Relaxed structures: PtS2

Sheets with different numbers of (0001) layers were taken from layered PtS2, stacked as in the bulk. Each sheet stands free in vacuum, and its atoms and in-plane lattice relaxed.

A sheet of PtS2 (P-3m1), 4 layers, relaxed in PBE+D3(BJ) (VASP):
12
Lattice="3.5665 0 0 -1.7833 3.0887 0 0 0 29.4118" pbc="T T F"
S 1.783 1.03 6.395
Pt 0 0 7.63
S 0 2.059 8.834
S 1.783 1.03 11.142
Pt 0 0 12.355
S 0 2.059 13.567
S 1.783 1.03 15.844
Pt 0 0 17.057
S 0 2.059 18.27
S 1.783 1.03 20.578
Pt 0 0 21.781
S 0 2.059 23.016
